Crystal record: Pt3Ni3Ge2Si (P-62m)

Pt3Ni3Ge2Si was built from Pd3Ni3Ge2Si (P-62m) by replacing Pd by Pt.

How was it computed?
Our DFT code relaxed the cell in r2SCAN, with our DFT code's soft PAW datasets, plane waves to 500 eV, Gaussian smearing of 0.1 eV. A copy was also relaxed with PBEsol (our DFT code).

Computing times, on virtual CPUs of a shared AMD EPYC server
Method | k-points | One run
r2SCAN (our DFT code) | 6×6×9 | 75 s on 1 CPU
PBEsol (our DFT code) | 6×6×9 | 42 s on 1 CPU
SCAN (GPAW) | 6×6×9 | not given
HSE06 (our DFT code) | 6×6×9 | 51 s on 8 CPUs
HISS+SOC (our DFT code) | 6×6×9 | 3.5 min on 16 CPUs
PBEsol+DMFT (w2dynamics) | 12×8×8 | not given
One run is the wall time to compute the 9-atom cell from scratch, at fixed geometry with those k-points, plus any analysis of its bands, orbitals and charges, which differs between methods. DMFT's k-points and times are for primitive cells, which can have fewer atoms, and one run covers its bands and all the iterations of its loop.

The properties listed below are for a state with no moment on Ni. The resistivity is only the part that phonons cause in a perfect, ordered crystal, by the Boltzmann equation with harmonic phonons and no thermal expansion. In tests, half of 74 compounds measured 1.1 to 2 times r2SCAN's value, or 1.2 to 2.1 times PBEsol's, in part from their defects. A quarter measured more, carbides often several times as much, and a few about a third less than was computed. Spin-orbit coupling is left out, and can matter with Pt: in tests with Ta, W, Re, Ir and Pt, leaving it out put the resistivity 4 to 36% low. The mean over directions is the inverse of the mean conductivity, and is near a polycrystal's value.

Where are the atoms?
The crystal is hexagonal (P-62m). Its primitive cell in fractional coordinates:
a, b, c = 6.245, 6.245, 3.527 Å; α, β, γ = 90°, 90°, 120°
Si 0 0 0.5
Ni 0.2507 0 0
Ni 0.7493 0.7493 0
Ni 0 0.2507 0
Ge 0.3333 0.6667 0
Ge 0.6667 0.3333 0
Pt 0.6166 0 0.5
Pt 0.3834 0.3834 0.5
Pt 0 0.6166 0.5

What does the calculation predict?
Property | r2SCAN | PBEsol
Formation energy (eV/atom) | −0.455 | −0.508
Volume per atom (Å³) | 13.24 | 13.08
Resistivity from phonons at 300 K (mean over directions), in μΩ cm | 23.5 | 24.0
Bulk modulus (GPa) | n/a | 213

It has no band gap in r2SCAN. It has none in HSE06 or HISS+SOC either. Dynamical mean-field theory (PBEsol+DMFT in w2dynamics; U = 8.5 eV and J = 0.93 eV on Ni d) describes the paramagnet at 600 K. Such results depend on U and J. The paramagnet is a Fermi liquid. It has a mass enhancement of 1.1 and no large unscreened d moment.

What is known of its stability?
At 0 K, r2SCAN finds no imaginary vibration in a supercell of 144 atoms.